Relaxed structures: Co2AgAl

Superlattices of Co2AgAl and Co2AgSn were built with (001) interfaces. Each has n planes of Al and then n of Sn, and n was varied. Each stands free: its atoms and lattice relaxed, so the two kinds of layer share one in-plane lattice. The two pure crystals are given unstrained, in the same structure.

Co2AgAl (P4/mmm), spin-polarized, relaxed in LDA (our DFT code):
{"group": "P4/mmm", "cell": {"a": 3.688, "c": 3.567}, "sites": [["Ag", "1c", 0.5, 0.5, 0], ["Al", "1a", 0, 0, 0], ["Co", "2e", 0, 0.5, 0.5]]}

Co2AgAl (P4/mmm), spin-polarized, relaxed in r2SCAN (our DFT code) (doubtful):
{"group": "P4/mmm", "cell": {"a": 3.648, "c": 3.984}, "sites": [["Ag", "1c", 0.5, 0.5, 0], ["Al", "1a", 0, 0, 0], ["Co", "2e", 0, 0.5, 0.5]]}

Co4Ag2AlSn (P4/mmm), 1 + 1 superlattice, spin-polarized, relaxed in LDA (our DFT code) (doubtful):
{"group": "P4/mmm", "cell": {"a": 4.077, "c": 6.148}, "sites": [["Ag", "1c", 0.5, 0.5, 0], ["Ag", "1d", 0.5, 0.5, 0.5], ["Al", "1b", 0, 0, 0.5], ["Co", "4i", 0, 0.5, 0.2626], ["Sn", "1a", 0, 0, 0]]}

Co4Ag2AlSn (P4/mmm), 1 + 1 superlattice, spin-polarized, relaxed in r2SCAN (our DFT code) (doubtful):
{"group": "P4/mmm", "cell": {"a": 4.351, "c": 5.88}, "sites": [["Ag", "1c", 0.5, 0.5, 0], ["Ag", "1d", 0.5, 0.5, 0.5], ["Al", "1b", 0, 0, 0.5], ["Co", "4i", 0, 0.5, 0.2632], ["Sn", "1a", 0, 0, 0]]}

Co4Ag2AlSn (P4/mmm), 2 + 2 superlattice, spin-polarized, relaxed in PBEsol (VASP) (doubtful):
{"group": "P4/mmm", "cell": {"a": 4.073, "c": 12.735}, "sites": [["Ag", "2h", 0.5, 0.5, 0.1303], ["Ag", "2h", 0.5, 0.5, 0.3805], ["Al", "2g", 0, 0, 0.383], ["Co", "2e", 0, 0.5, 0.5], ["Co", "2f", 0, 0.5, 0], ["Co", "4i", 0, 0.5, 0.2632], ["Sn", "2g", 0, 0, 0.1325]]}

Co4Ag2AlSn (P4/mmm), 2 + 2 superlattice, spin-polarized, relaxed in LDA (our DFT code):
{"group": "P4/mmm", "cell": {"a": 4.042, "c": 12.514}, "sites": [["Ag", "2h", 0.5, 0.5, 0.1304], ["Ag", "2h", 0.5, 0.5, 0.3806], ["Al", "2g", 0, 0, 0.3831], ["Co", "2e", 0, 0.5, 0.5], ["Co", "2f", 0, 0.5, 0], ["Co", "4i", 0, 0.5, 0.2634], ["Sn", "2g", 0, 0, 0.1327]]}

Co4Ag2AlSn (P4/mmm), 2 + 2 superlattice, spin-polarized, relaxed in r2SCAN (our DFT code) (doubtful):
{"group": "P4/mmm", "cell": {"a": 4.332, "c": 11.868}, "sites": [["Ag", "2h", 0.5, 0.5, 0.129], ["Ag", "2h", 0.5, 0.5, 0.3791], ["Al", "2g", 0, 0, 0.3832], ["Co", "2e", 0, 0.5, 0.5], ["Co", "2f", 0, 0.5, 0], ["Co", "4i", 0, 0.5, 0.2624], ["Sn", "2g", 0, 0, 0.1331]]}

Co2AgSn (P4/mmm), spin-polarized, unstable to distortion according to a learned potential, relaxed in LDA (our DFT code):
{"group": "P4/mmm", "cell": {"a": 3.999, "c": 3.374}, "sites": [["Ag", "1c", 0.5, 0.5, 0], ["Co", "2e", 0, 0.5, 0.5], ["Sn", "1a", 0, 0, 0]]}
